Magnetic moments of PVO4 (Cmcm)

The starting structure is Materials Project mp-18835.

VASP relaxed the atoms and the lattice in PBE+U, with PBE PAW potentials (O, P, V_pv), a 520 eV cutoff, Gaussian smearing of 0.05 eV, U = 3.25 eV on V d and 4×4×3 k-points along the computed cell's own vectors. r2SCAN was run once at that geometry, with no U, from the same starting spins. The spins are collinear and spin–orbit coupling is left out, so no moment has an orbital part. An atom's moment is the part within a sphere round it, so the atoms' moments needn't add up to the cell's. In a test, such moments on V to Ni lay typically 0.2 to 0.4 μB from measured ordered moments. In a test, a search of spin orders like the one below ended with antiparallel spins for three in four known antiferromagnets, and with parallel ones for seven in eight ferromagnets.

Computing times, on virtual CPUs of a shared server
Method | k-points | Work | Runs | Total CPU time
PBE+U (VASP) | 4×4×3 | 1 cell of 24 atoms, relaxed | 8 | 2.5 h
r2SCAN (VASP) | 4×4×3 | 1 cell of 24 atoms, fixed geometry | 1 | 37 min
A total includes any relaxation, mostly from another method's geometry, and further runs for band edges, spin states, other properties or references, whose cells and meshes can differ.

The PBE+U formation energy is against the pure elements, each relaxed by the same method but with no U on V. It includes the fitted corrections of Wang et al. (2021) that the Materials Project uses: −0.687 eV for each O and −1.700 eV for each V. In a test on known compounds, such values lay typically 0.05 eV per atom from measured enthalpies, and over 0.18 in one case of ten. It doesn't show whether the crystal is stable against other compounds.

The crystal is orthorhombic (Cmcm). Its 24-atom cell in fractional coordinates:
a, b, c = 5.293, 6.449, 7.941 Å; α, β, γ = 90°, 90°, 90°
O 0.7568 0.25 0.0365
O 0.7568 0.75 0.9635
O 0.2432 0.75 0.9635
O 0.2432 0.25 0.0365
O 0.5 0.4487 0.7566
O 0.5 0.5513 0.2434
O 0.5 0.0513 0.7566
O 0.5 0.9487 0.2434
O 0.2568 0.25 0.5365
O 0.2568 0.75 0.4635
O 0.7432 0.75 0.4635
O 0.7432 0.25 0.5365
O 0 0.4487 0.2566
O 0 0.5513 0.7434
O 0 0.0513 0.2566
O 0 0.9487 0.7434
P 0.5 0.25 0.6513
P 0.5 0.75 0.3487
P 0 0.25 0.1513
P 0 0.75 0.8487
V 0.5 0.5 0
V 0.5 0 0
V 0 0.5 0.5
V 0 0 0.5

Spin moments in μB, in the same order of atoms:
PBE+U: 0.00 0.00 0.00 0.00 −0.02 −0.02 0.02 0.02 0.00 0.00 0.00 0.00 0.02 0.02 −0.02 −0.02 0.00 0.00 0.00 0.00 1.90 −1.90 −1.90 1.90
r2SCAN: 0.00 0.00 0.00 0.00 −0.02 −0.02 0.02 0.02 0.00 0.00 0.00 0.00 0.02 0.02 −0.02 −0.02 0.00 0.00 0.00 0.00 1.87 −1.87 −1.87 1.87

Property | Method and value
Net spin moment of the 24-atom cell | PBE+U gives 0.00 μB, r2SCAN gives 0.00 μB
Formation energy | PBE+U gives −2.709 eV/atom
Volume | PBE+U gives 11.29 Å³ per atom

In PBE+U the state given has antiparallel spins that cancel, and a gap at the computed k-points. Its spins started with sizes of 3 μB on V. The cell was doubled to hold this order. The crystal was first relaxed from a start with parallel spins, and two other patterns of signs were then tried at that geometry. The lower lay 14 meV per atom of V below the first state, so it was relaxed in its turn and is the one given. The first had parallel spins, with a net moment of 8.00 μB for this cell. An order that wasn't tried may lie lower. The relaxation kept the symmetry of the atoms and their starting spins. Any distortions of under 0.02 Å were then averaged out.

The measured lattice constant a is 5.2316 Å (Glaum and Gruehn, 1992; one of 2 reports), while PBE+U gives 5.293 Å. The measured lattice constant c is 6.2847 Å (Glaum and Gruehn, 1992; one of 2 reports), while PBE+U gives 6.449 Å. The measured lattice constant b is 7.7738 Å (Glaum and Gruehn, 1992; one of 2 reports), while PBE+U gives 7.941 Å. The measured ordered moment of V is 0.8 μB at 2 K (Glaum et al., 1996; it includes the orbital moment), while PBE+U gives 1.91 μB.